Relaxed structures: Pt7Cu

In Pt7Cu, every Pt atom was replaced by Co, Ru or Ag. Each began in the structure of Pt7Cu, and the atoms and the lattice relaxed within its symmetry.

Pt7Cu (Fm-3m), relaxed in r2SCAN (VASP):
{"group": "Fm-3m", "cell": {"a": 7.812}, "sites": [["Cu", "4b", 0, 0, 0.5], ["Pt", "4a", 0, 0, 0], ["Pt", "24d", 0, 0.25, 0.25]]}

Pt7Cu (Fm-3m), relaxed in SG4 (VASP):
{"group": "Fm-3m", "cell": {"a": 7.752}, "sites": [["Cu", "4b", 0, 0, 0.5], ["Pt", "4a", 0, 0, 0], ["Pt", "24d", 0, 0.25, 0.25]]}

Pt7Cu (Fm-3m), relaxed in LDA (SIESTA):
{"group": "Fm-3m", "cell": {"a": 7.708}, "sites": [["Cu", "4b", 0, 0, 0.5], ["Pt", "4a", 0, 0, 0], ["Pt", "24d", 0, 0.25, 0.25]]}

Ru7Cu (Fm-3m), relaxed in PBEsol (VASP):
{"group": "Fm-3m", "cell": {"a": 7.505}, "sites": [["Cu", "4b", 0, 0, 0.5], ["Ru", "4a", 0, 0, 0], ["Ru", "24d", 0, 0.25, 0.25]]}

Ag7Cu (Fm-3m), relaxed in r2SCAN (VASP):
{"group": "Fm-3m", "cell": {"a": 8.107}, "sites": [["Ag", "4a", 0, 0, 0], ["Ag", "24d", 0, 0.25, 0.25], ["Cu", "4b", 0, 0, 0.5]]}

Ag7Cu (Fm-3m), relaxed in SG4 (VASP):
{"group": "Fm-3m", "cell": {"a": 8.012}, "sites": [["Ag", "4a", 0, 0, 0], ["Ag", "24d", 0, 0.25, 0.25], ["Cu", "4b", 0, 0, 0.5]]}

Ag7Cu (Fm-3m), held on the lattice of Pt7Cu, relaxed in r2SCAN (VASP):
{"group": "Fm-3m", "cell": {"a": 7.812}, "sites": [["Ag", "4a", 0, 0, 0], ["Ag", "24d", 0, 0.25, 0.25], ["Cu", "4b", 0, 0, 0.5]]}

Ag7Cu (Fm-3m), held on the lattice of Pt7Cu, relaxed in PBEsol (VASP):
{"group": "Fm-3m", "cell": {"a": 7.76}, "sites": [["Ag", "4a", 0, 0, 0], ["Ag", "24d", 0, 0.25, 0.25], ["Cu", "4b", 0, 0, 0.5]]}
